Sr2SiGeO6 (Pmma)

This crystal was modelled from SrSiO3 (Pm-3m) by making a 2 + 2 superlattice of Si and Ge (110) planes.

How was it computed?
VASP relaxed the cell in r2SCAN, with PBE PAW potentials (O, Si, Ge_d, Sr_sv), a 520 eV cutoff, Gaussian smearing of 0.1 eV. That geometry also served for the hybrid HSE06 (VASP). A copy was also relaxed with PBEsol (VASP).

Computing times, on virtual CPUs of a shared Intel Xeon server
Method | k-points | One run
r2SCAN (VASP) | 6×4×2 | 2.8 min on 4 CPUs
PBEsol (VASP) | 6×4×2 | 4.9 min on 1 CPU
SCAN (VASP) | 6×4×2 | 14 min on 1 CPU
HSE06 (VASP) | 3×3×1 | 8.4 min on 4 CPUs
One run is the wall time to compute the 20-atom cell from scratch, at fixed geometry with those k-points, plus any analysis of its bands, orbitals and charges, which differs between methods.

Optical values are for the mean permittivity over polarisations, from direct transitions, broadened by 0.1 eV or more, and lack excitons, local fields and phonons. They have a k-mesh of their own (14×10×4), which can leave them a few per cent off. For HSE06 they come from the transitions of r2SCAN, all moved by the difference between the direct gaps, which can jump by a few tenths of an eV where that gap changes its k-point or its bands. The onset of absorption is not the band gap. In tests on known crystals, it was typically 23% too low in PBEsol and 8% too low in r2SCAN, but 9% too high with the hybrid HSE06.

Where are the atoms?
{"space_group": "Pmma (No. 51)", "abc_angstrom": [5.273, 3.746, 10.559], "angles": [90, 90, 90], "sites": [["O", "2d", 0, 0.5, 0.5], ["O", "2b", 0, 0.5, 0], ["O", "4j", 0.0089, 0.5, 0.2428], ["O", "2e", 0.25, 0, 0.6295], ["O", "2e", 0.25, 0, 0.1211], ["Ge", "2f", 0.25, 0.5, 0.6293], ["Si", "2f", 0.25, 0.5, 0.1212], ["Sr", "2e", 0.25, 0, 0.3718], ["Sr", "2e", 0.75, 0, 0.1218]]}

What does the calculation predict?
Band gap (eV): r2SCAN gives 1.70, HSE06 gives 2.78, PBEsol gives 1.04
Formation energy (eV/atom): r2SCAN gives −2.746, PBEsol gives −2.627
Volume per atom (Å³): r2SCAN gives 10.43, PBEsol gives 10.40
Onset of strong absorption (10 per μm), in eV: r2SCAN gives 6.35, HSE06 gives 6.72, PBEsol gives 5.62

In r2SCAN the gap is indirect; the valence edge is mainly O p; the conduction edge is mainly Ge s and O s.

What is known of its stability?
At 0 K, PBEsol finds no imaginary vibration at the zone centre, though the machine-learned potential SevenNet-l3i5 finds it unstable, with imaginary vibration in a supercell of 80 atoms (down to 81i cm⁻¹).